Relaxed structures: Au2Al

Films of Au2Al were cut with (010) or (110) faces. Each has the bulk's composition, and bare surfaces. The in-plane lattice was held at the bulk's, and all atoms relaxed.

Au2Al (Cmc21), relaxed in r2SCAN:
{"group": "Cmc2_1", "cell": {"a": 3.3, "b": 17.677, "c": 6.905}, "sites": [["Al", "4a", 0, 0.2087, 0.2682], ["Al", "4a", 0, 0.4411, 0.3008], ["Au", "4a", 0, 0.035, 0.498], ["Au", "4a", 0, 0.1784, 0.8969], ["Au", "4a", 0, 0.3289, 0.0449], ["Au", "4a", 0, 0.4107, 0.6712]]}

Au2Al (Cmc21), relaxed in PBEsol:
{"group": "Cmc2_1", "cell": {"a": 3.265, "b": 17.61, "c": 6.88}, "sites": [["Al", "4a", 0, 0.2088, 0.2313], ["Al", "4a", 0, 0.4412, 0.1997], ["Au", "4a", 0, 0.0359, 0.0043], ["Au", "4a", 0, 0.1781, 0.6015], ["Au", "4a", 0, 0.3291, 0.4538], ["Au", "4a", 0, 0.4117, 0.8294]]}

The (010) surface of Au2Al (Cmc21), 8.8 Å film, relaxed in r2SCAN:
12
Lattice="6.9052 0 0 0 3.2998 0 0 0 20.3788" pbc="T T F"
Au 6.339 0 6.518
Al 1.288 1.65 7.021
Au 4.036 1.65 7.103
Au 2.454 0 8.823
Al 5.152 0 8.899
Au 0.203 1.65 9.49
Au 3.656 1.65 10.889
Al 1.699 0 11.479
Au 5.907 0 11.556
Au 0.584 1.65 13.276
Al 4.74 1.65 13.358
Au 2.886 0 13.861

The (010) surface of Au2Al (Cmc21), 8.8 Å film, relaxed in PBEsol:
12
Lattice="6.8802 0 0 0 3.2658 0 0 0 20.3788" pbc="T T F"
Au 6.286 0 6.555
Al 1.286 1.633 7.019
Au 4.012 1.633 7.112
Au 2.454 0 8.826
Al 5.132 0 8.927
Au 0.231 1.633 9.506
Au 3.671 1.633 10.873
Al 1.692 0 11.452
Au 5.894 0 11.553
Au 0.572 1.633 13.267
Al 4.726 1.633 13.36
Au 2.846 0 13.824

The (110) surface of Au2Al (Cmc21), 9.6 Å film, relaxed in r2SCAN:
36
Lattice="6.9052 0 0 0 8.9908 0 0 0 22.371" pbc="T T F"
Au 3.461 8.586 6.697
Au 0.736 6.127 7.101
Al 5.216 5.628 7.233
Au 6.555 3.415 7.342
Au 2.153 1.955 7.493
Al 4.725 1.431 7.837
Al 1.405 8.455 8.142
Au 5.773 7.959 8.309
Au 3.158 6.41 8.489
Au 4.124 3.763 8.715
Al 1.625 4.288 8.698
Au 6.894 1.323 9.34
Au 3.521 8.939 9.943
Al 5.03 6.066 10.312
Au 0.715 6.549 10.251
Au 6.56 3.964 10.478
Au 2.307 2.508 10.654
Al 4.815 1.916 11.006
Al 1.363 8.847 11.365
Au 5.76 8.255 11.717
Au 3.108 6.798 11.893
Au 4.167 4.214 12.12
Al 1.578 4.696 12.059
Au 0.068 1.823 12.428
Au 3.442 0.448 13.031
Al 5.077 6.474 13.673
Au 0.671 6.999 13.656
Au 6.61 4.353 13.882
Au 2.32 2.803 14.062
Al 4.858 2.307 14.229
Al 1.273 0.34 14.534
Au 5.605 8.808 14.878
Au 3.103 7.347 15.029
Al 1.763 5.135 15.138
Au 4.189 4.636 15.27
Au 0.009 2.176 15.674

The (110) surface of Au2Al (Cmc21), 9.6 Å film, relaxed in PBEsol:
36
Lattice="6.8802 0 0 0 8.9546 0 0 0 22.371" pbc="T T F"
Au 3.485 8.508 6.746
Au 0.709 6.069 7.153
Al 5.165 5.59 7.254
Au 6.534 3.387 7.402
Au 2.179 1.916 7.611
Al 4.743 1.429 7.816
Al 1.381 8.405 8.12
Au 5.743 7.912 8.372
Au 3.124 6.371 8.519
Au 4.122 3.735 8.812
Al 1.624 4.252 8.757
Au 6.876 1.31 9.37
Au 3.49 8.899 9.916
Au 0.707 6.517 10.245
Al 5.013 6.017 10.309
Au 6.541 3.927 10.512
Au 2.292 2.463 10.714
Al 4.798 1.9 10.998
Al 1.358 8.819 11.373
Au 5.732 8.256 11.657
Au 3.101 6.793 11.859
Au 4.147 4.202 12.126
Al 1.573 4.702 12.062
Au 0.049 1.82 12.455
Au 3.436 0.454 13.001
Al 5.064 6.467 13.614
Au 0.682 6.984 13.558
Au 6.564 4.348 13.852
Au 2.303 2.807 13.999
Al 4.822 2.314 14.251
Al 1.303 0.335 14.555
Au 5.619 8.803 14.76
Au 3.094 7.332 14.969
Al 1.725 5.129 15.117
Au 4.149 4.65 15.218
Au 0.045 2.211 15.625
